Relaxed structures: BaCaRh2Ge2

In BaCaRh2Ge2, one Ge atom in 8 (site 2 of 2) was replaced by Si, As or Sb. All runs used one cell of 24 atoms, in which the atoms and the lattice relaxed.

BaCaRh2Ge2 (P4mm), relaxed in PBEsol:
{"group": "P4mm", "cell": {"a": 4.148, "c": 8.071}, "sites": [["Ba", "1a", 0, 0, 0.9968], ["Ca", "1b", 0.5, 0.5, 0.6222], ["Ge", "1a", 0, 0, 0.5147], ["Ge", "1b", 0.5, 0.5, 0.1829], ["Rh", "2c", 0, 0.5, 0.3465]]}

BaCaRh2Ge2 (P4mm), relaxed in r2SCAN+SOC:
{"group": "P4mm", "cell": {"a": 4.164, "c": 8.502}, "sites": [["Ba", "1a", 0, 0, 0.0027], ["Ca", "1b", 0.5, 0.5, 0.6152], ["Ge", "1a", 0, 0, 0.5052], ["Ge", "1b", 0.5, 0.5, 0.193], ["Rh", "2c", 0, 0.5, 0.3468]]}

BaCaRh2Ge2 (P4mm), relaxed in HSE06:
{"group": "P4mm", "cell": {"a": 4.158, "c": 8.506}, "sites": [["Ba", "1a", 0, 0, 0.0042], ["Ca", "1b", 0.5, 0.5, 0.6175], ["Ge", "1a", 0, 0, 0.5014], ["Ge", "1b", 0.5, 0.5, 0.1943], ["Rh", "2c", 0, 0.5, 0.3461]]}

BaCaRh2Ge2 (P4mm), relaxed in HSE12s:
{"group": "P4mm", "cell": {"a": 4.155, "c": 8.524}, "sites": [["Ba", "1a", 0, 0, 0.005], ["Ca", "1b", 0.5, 0.5, 0.6169], ["Ge", "1a", 0, 0, 0.4993], ["Ge", "1b", 0.5, 0.5, 0.1962], ["Rh", "2c", 0, 0.5, 0.3462]]}

Si substituting for Ge (site 2 of 2) in BaCaRh2Ge2 (P4mm), 1 in 8, relaxed in r2SCAN:
{"group": "I4mm", "cell": {"a": 8.305, "c": 17.059}, "sites": [["Ba", "8c", 0.2478, 0.2478, 0.7484], ["Ca", "2a", 0, 0, 0.4421], ["Ca", "2a", 0, 0, 0.9427], ["Ca", "4b", 0, 0.5, 0.4424], ["Ge", "2a", 0, 0, 0.1548], ["Ge", "4b", 0, 0.5, 0.1542], ["Ge", "8c", 0.2494, 0.2494, 0.9977], ["Rh", "8d", 0, 0.2485, 0.5774], ["Rh", "8d", 0, 0.2502, 0.0772], ["Si", "2a", 0, 0, 0.6445]]}

Si substituting for Ge (site 2 of 2) in BaCaRh2Ge2 (P4mm), 1 in 8, relaxed in PBEsol:
{"group": "I4mm", "cell": {"a": 8.268, "c": 16.279}, "sites": [["Ba", "8c", 0.2475, 0.2475, 0.7511], ["Ca", "2a", 0, 0, 0.4385], ["Ca", "2a", 0, 0, 0.9399], ["Ca", "4b", 0, 0.5, 0.439], ["Ge", "2a", 0, 0, 0.1595], ["Ge", "4b", 0, 0.5, 0.1589], ["Ge", "8c", 0.2495, 0.2495, 0.9935], ["Rh", "8d", 0, 0.2488, 0.5775], ["Rh", "8d", 0, 0.2502, 0.0775], ["Si", "2a", 0, 0, 0.6487]]}

Si substituting for Ge (site 2 of 2) in BaCaRh2Ge2 (P4mm), 1 in 8, relaxed in HSE06:
{"group": "I4mm", "cell": {"a": 8.293, "c": 17.052}, "sites": [["Ba", "8c", 0.2476, 0.2476, 0.7478], ["Ca", "2a", 0, 0, 0.4406], ["Ca", "2a", 0, 0, 0.9416], ["Ca", "4b", 0, 0.5, 0.4411], ["Ge", "2a", 0, 0, 0.1544], ["Ge", "4b", 0, 0.5, 0.1536], ["Ge", "8c", 0.2493, 0.2493, 0.9995], ["Rh", "8d", 0, 0.2483, 0.5778], ["Rh", "8d", 0, 0.2502, 0.0777], ["Si", "2a", 0, 0, 0.6437]]}

Si substituting for Ge (site 2 of 2) in BaCaRh2Ge2 (P4mm), 1 in 8, relaxed in HSE12s:
{"group": "I4mm", "cell": {"a": 8.286, "c": 17.09}, "sites": [["Ba", "8c", 0.2476, 0.2476, 0.7473], ["Ca", "2a", 0, 0, 0.4408], ["Ca", "2a", 0, 0, 0.9419], ["Ca", "4b", 0, 0.5, 0.4415], ["Ge", "2a", 0, 0, 0.1534], ["Ge", "4b", 0, 0.5, 0.1526], ["Ge", "8c", 0.2494, 0.2494, 0.0006], ["Rh", "8d", 0, 0.2481, 0.5778], ["Rh", "8d", 0, 0.2502, 0.0777], ["Si", "2a", 0, 0, 0.6428]]}

As substituting for Ge (site 2 of 2) in BaCaRh2Ge2 (P4mm), 1 in 8, relaxed in r2SCAN:
{"group": "I4mm", "cell": {"a": 8.285, "c": 17.252}, "sites": [["As", "2a", 0, 0, 0.6557], ["Ba", "8c", 0.2493, 0.2493, 0.7476], ["Ca", "2a", 0, 0, 0.441], ["Ca", "2a", 0, 0, 0.9428], ["Ca", "4b", 0, 0.5, 0.442], ["Ge", "2a", 0, 0, 0.1523], ["Ge", "4b", 0, 0.5, 0.1532], ["Ge", "8c", 0.2492, 0.2492, 0.498], ["Rh", "8d", 0, 0.2481, 0.5775], ["Rh", "8d", 0, 0.2507, 0.0764]]}

As substituting for Ge (site 2 of 2) in BaCaRh2Ge2 (P4mm), 1 in 8, relaxed in PBEsol:
{"group": "I4mm", "cell": {"a": 8.241, "c": 16.475}, "sites": [["As", "2a", 0, 0, 0.6596], ["Ba", "8c", 0.249, 0.249, 0.7507], ["Ca", "2a", 0, 0, 0.4378], ["Ca", "2a", 0, 0, 0.9398], ["Ca", "4b", 0, 0.5, 0.439], ["Ge", "2a", 0, 0, 0.1571], ["Ge", "4b", 0, 0.5, 0.1576], ["Ge", "8c", 0.2493, 0.2493, 0.4935], ["Rh", "8d", 0, 0.2481, 0.5775], ["Rh", "8d", 0, 0.2505, 0.0765]]}

As substituting for Ge (site 2 of 2) in BaCaRh2Ge2 (P4mm), 1 in 8, relaxed in HSE06:
{"group": "I4mm", "cell": {"a": 8.273, "c": 17.216}, "sites": [["As", "2a", 0, 0, 0.6554], ["Ba", "8c", 0.249, 0.249, 0.7471], ["Ca", "2a", 0, 0, 0.4397], ["Ca", "2a", 0, 0, 0.9415], ["Ca", "4b", 0, 0.5, 0.4408], ["Ge", "2a", 0, 0, 0.1519], ["Ge", "4b", 0, 0.5, 0.1527], ["Ge", "8c", 0.249, 0.249, 0.4996], ["Rh", "8d", 0, 0.2478, 0.578], ["Rh", "8d", 0, 0.2506, 0.0767]]}

As substituting for Ge (site 2 of 2) in BaCaRh2Ge2 (P4mm), 1 in 8, relaxed in HSE12s:
{"group": "I4mm", "cell": {"a": 8.265, "c": 17.264}, "sites": [["As", "2a", 0, 0, 0.6546], ["Ba", "8c", 0.2489, 0.2489, 0.7466], ["Ca", "2a", 0, 0, 0.4401], ["Ca", "2a", 0, 0, 0.9418], ["Ca", "4b", 0, 0.5, 0.4412], ["Ge", "2a", 0, 0, 0.151], ["Ge", "4b", 0, 0.5, 0.1517], ["Ge", "8c", 0.249, 0.249, 0.5007], ["Rh", "8d", 0, 0.2476, 0.578], ["Rh", "8d", 0, 0.2506, 0.0766]]}

Sb substituting for Ge (site 2 of 2) in BaCaRh2Ge2 (P4mm), 1 in 8, relaxed in r2SCAN:
{"group": "I4mm", "cell": {"a": 8.357, "c": 17.11}, "sites": [["Ba", "8c", 0.2416, 0.2416, 0.25], ["Ca", "2a", 0, 0, 0.4441], ["Ca", "2a", 0, 0, 0.9416], ["Ca", "4b", 0, 0.5, 0.4425], ["Ge", "2a", 0, 0, 0.1492], ["Ge", "4b", 0, 0.5, 0.1524], ["Ge", "8c", 0.2496, 0.2496, 0.4968], ["Rh", "8d", 0, 0.2505, 0.0753], ["Rh", "8d", 0, 0.252, 0.5752], ["Sb", "2a", 0, 0, 0.6665]]}

Sb substituting for Ge (site 2 of 2) in BaCaRh2Ge2 (P4mm), 1 in 8, relaxed in PBEsol:
{"group": "I4mm", "cell": {"a": 8.316, "c": 16.327}, "sites": [["Ba", "8c", 0.2411, 0.2411, 0.2528], ["Ca", "2a", 0, 0, 0.4416], ["Ca", "2a", 0, 0, 0.9375], ["Ca", "4b", 0, 0.5, 0.4393], ["Ge", "2a", 0, 0, 0.1534], ["Ge", "4b", 0, 0.5, 0.1571], ["Ge", "8c", 0.2496, 0.2496, 0.4924], ["Rh", "8d", 0, 0.2506, 0.0753], ["Rh", "8d", 0, 0.2517, 0.5755], ["Sb", "2a", 0, 0, 0.6715]]}

Sb substituting for Ge (site 2 of 2) in BaCaRh2Ge2 (P4mm), 1 in 8, relaxed in r2SCAN+SOC:
{"group": "I4mm", "cell": {"a": 8.358, "c": 17.094}, "sites": [["Ba", "8c", 0.2416, 0.2416, 0.25], ["Ca", "2a", 0, 0, 0.444], ["Ca", "2a", 0, 0, 0.9415], ["Ca", "4b", 0, 0.5, 0.4425], ["Ge", "2a", 0, 0, 0.1493], ["Ge", "4b", 0, 0.5, 0.1525], ["Ge", "8c", 0.2495, 0.2495, 0.4967], ["Rh", "8d", 0, 0.2505, 0.0753], ["Rh", "8d", 0, 0.252, 0.5753], ["Sb", "2a", 0, 0, 0.6667]]}

Sb substituting for Ge (site 2 of 2) in BaCaRh2Ge2 (P4mm), 1 in 8, relaxed in HSE06:
{"group": "I4mm", "cell": {"a": 8.342, "c": 17.121}, "sites": [["Ba", "8c", 0.2421, 0.2421, 0.2492], ["Ca", "2a", 0, 0, 0.4429], ["Ca", "2a", 0, 0, 0.9402], ["Ca", "4b", 0, 0.5, 0.4415], ["Ge", "2a", 0, 0, 0.1489], ["Ge", "4b", 0, 0.5, 0.1517], ["Ge", "8c", 0.2494, 0.2494, 0.4986], ["Rh", "8d", 0, 0.2504, 0.0756], ["Rh", "8d", 0, 0.2516, 0.5756], ["Sb", "2a", 0, 0, 0.6661]]}

Sb substituting for Ge (site 2 of 2) in BaCaRh2Ge2 (P4mm), 1 in 8, relaxed in HSE12s:
{"group": "I4mm", "cell": {"a": 8.334, "c": 17.164}, "sites": [["Ba", "8c", 0.2422, 0.2422, 0.2487], ["Ca", "2a", 0, 0, 0.4434], ["Ca", "2a", 0, 0, 0.9405], ["Ca", "4b", 0, 0.5, 0.4418], ["Ge", "2a", 0, 0, 0.1479], ["Ge", "4b", 0, 0.5, 0.1508], ["Ge", "8c", 0.2495, 0.2495, 0.4997], ["Rh", "8d", 0, 0.2504, 0.0756], ["Rh", "8d", 0, 0.2516, 0.5756], ["Sb", "2a", 0, 0, 0.6653]]}
